Relaxed structures: CuSnSb2

Films of CuSnSb2 with (110) faces were cut to different thicknesses. Each has the bulk's composition, and bare surfaces. The in-plane lattice was held at the bulk's, and all atoms relaxed.

CuSnSb2 (I-42d), relaxed in r2SCAN+SOC:
{"group": "I-42d", "cell": {"a": 6.184, "c": 12.355}, "sites": [["Cu", "4a", 0, 0, 0], ["Sb", "8d", 0.205, 0.25, 0.125], ["Sn", "4b", 0, 0, 0.5]]}

The (110) surface of CuSnSb2 (I-42d), 4.3 Å film, relaxed in r2SCAN:
8
Lattice="7.5575 0.0145 0 -2.4978 7.1328 0 0 0 15.5855" pbc="T T F"
Sb 0.649 5.71 6.626
Sb 3.411 6.703 6.822
Sn -0.321 2.846 7.017
Cu 2.618 4.382 7.741
Cu 3.867 0.815 7.844
Sn -1.57 6.412 8.568
Sb 4.66 3.137 8.764
Sb 1.898 2.143 8.959

The (110) surface of CuSnSb2 (I-42d), 4.3 Å film, relaxed in PBEsol:
8
Lattice="7.5202 0.0003 0 -2.4989 7.0929 0 0 0 15.5855" pbc="T T F"
Sb 0.663 5.666 6.723
Sb 3.418 6.74 6.746
Sn -0.452 2.676 7.045
Cu 3.909 0.878 7.8
Cu 2.66 4.424 7.786
Sn -1.702 6.222 8.54
Sb 4.667 3.194 8.839
Sb 1.912 2.12 8.862

The (110) surface of CuSnSb2 (I-42d), 4.3 Å film, relaxed in r2SCAN+SOC:
8
Lattice="7.5676 -0.0001 0 -2.5149 7.1375 0 0 0 15.5855" pbc="T T F"
Sb 0.634 5.705 6.66
Sb 3.416 6.717 6.83
Sn -0.348 2.817 7.004
Cu 2.625 4.39 7.744
Cu 3.883 0.821 7.841
Sn -1.606 6.386 8.582
Sb 4.674 3.148 8.755
Sb 1.892 2.136 8.926

The (110) surface of CuSnSb2 (I-42d), 6.5 Å film, relaxed in r2SCAN:
12
Lattice="7.5575 0.0145 0 -2.4978 7.1328 0 0 0 17.758" pbc="T T F"
Sb 6.595 0.885 6.288
Sn 6.189 3.753 6.317
Cu 4.413 0.228 7.277
Sb 1.095 4.983 7.465
Sn 7.404 0.123 8.879
Sb 2.622 0.989 8.89
Cu 2.638 3.497 8.879
Sb 4.999 4.346 8.868
Sb 0.724 4.458 10.293
Cu 6.311 2.91 10.481
Sn 3.577 0.063 11.441
Sb 6.416 0.633 11.47

The (110) surface of CuSnSb2 (I-42d), 6.5 Å film, relaxed in PBEsol:
12
Lattice="7.5202 0.0003 0 -2.4989 7.0929 0 0 0 17.758" pbc="T T F"
Sb 6.628 0.859 6.273
Sn 6.164 3.703 6.347
Cu 4.478 0.285 7.341
Sb 1.053 5.041 7.493
Sn 7.37 0.106 8.879
Sb 2.624 1.01 8.889
Cu 2.565 3.508 8.879
Sb 4.941 4.282 8.869
Sb 0.616 4.425 10.265
Cu 6.241 2.774 10.417
Sn 3.577 0.049 11.411
Sb 6.414 0.557 11.485

The (110) surface of CuSnSb2 (I-42d), 6.5 Å film, relaxed in r2SCAN+SOC:
12
Lattice="7.5676 -0.0001 0 -2.5149 7.1375 0 0 0 17.758" pbc="T T F"
Sb 6.598 0.875 6.292
Sn 6.203 3.742 6.323
Cu 4.416 0.227 7.287
Sb 1.093 4.984 7.467
Sn 7.419 0.105 8.879
Sb 2.624 0.99 8.898
Cu 2.632 3.494 8.879
Sb 4.991 4.334 8.86
Sb 0.716 4.45 10.291
Cu 6.306 2.897 10.471
Sn 3.585 0.044 11.435
Sb 6.42 0.624 11.466

The (110) surface of CuSnSb2 (I-42d), 10.9 Å film, relaxed in r2SCAN:
20
Lattice="7.5575 0.0145 0 -2.4978 7.1328 0 0 0 22.1031" pbc="T T F"
Sb 6.627 0.953 6.304
Sb 1.388 5.031 6.752
Cu 4.372 0.319 7.173
Sn -0.828 3.545 7.356
Sb 2.565 1.038 8.737
Cu 2.196 3.61 8.678
Sn 4.993 7.101 8.815
Sb 4.642 4.279 9.143
Sb 1.112 4.279 10.91
Cu 6.204 3.655 11.052
Sn 1.306 7.122 11.052
Sb 6.421 1.118 11.193
Sb 5.096 4.921 12.96
Sn 2.551 3.652 13.288
Cu 7.412 0.317 13.425
Sb 2.403 0.809 13.366
Sn -1.089 3.176 14.747
Cu 1.184 6.477 14.93
Sb 5.804 0.607 15.351
Sb 1.336 4.139 15.8

The (110) surface of CuSnSb2 (I-42d), 10.9 Å film, relaxed in PBEsol:
20
Lattice="7.5202 0.0003 0 -2.4989 7.0929 0 0 0 22.1031" pbc="T T F"
Sb 6.685 1.11 6.36
Sb 1.362 5.172 6.838
Cu 4.533 0.42 7.357
Sn -0.676 3.56 7.745
Sb 2.555 1.007 8.748
Cu 2.077 3.564 8.681
Sn 4.949 6.982 8.786
Sb 4.487 4.205 9.242
Sb 1.109 4.214 10.95
Cu 6.172 3.617 11.052
Sn 1.313 7.056 11.052
Sb 6.425 1.101 11.153
Sb 5.057 5.01 12.862
Sn 2.592 3.652 13.317
Cu 7.36 0.403 13.422
Sb 2.41 0.803 13.355
Sn 6.448 3.002 14.359
Cu 1.122 6.224 14.746
Sb 5.605 0.544 15.265
Sb 1.186 3.966 15.743

The (110) surface of CuSnSb2 (I-42d), 10.9 Å film, relaxed in r2SCAN+SOC:
20
Lattice="7.5676 -0.0001 0 -2.5149 7.1375 0 0 0 22.1031" pbc="T T F"
Sb 6.623 0.933 6.31
Sb 1.392 5.014 6.744
Cu 4.367 0.301 7.181
Sn -0.834 3.543 7.357
Sb 2.565 1.044 8.737
Cu 2.202 3.613 8.682
Sn 4.985 7.099 8.82
Sb 4.651 4.276 9.142
Sb 1.104 4.283 10.905
Cu 6.207 3.642 11.052
Sn 1.284 7.127 11.052
Sb 6.421 1.104 11.198
Sb 5.091 4.899 12.961
Sn 2.54 3.645 13.283
Cu 7.418 0.292 13.421
Sb 2.394 0.802 13.366
Sn -1.092 3.178 14.746
Cu 1.178 6.487 14.922
Sb 5.827 0.589 15.359
Sb 1.332 4.15 15.793
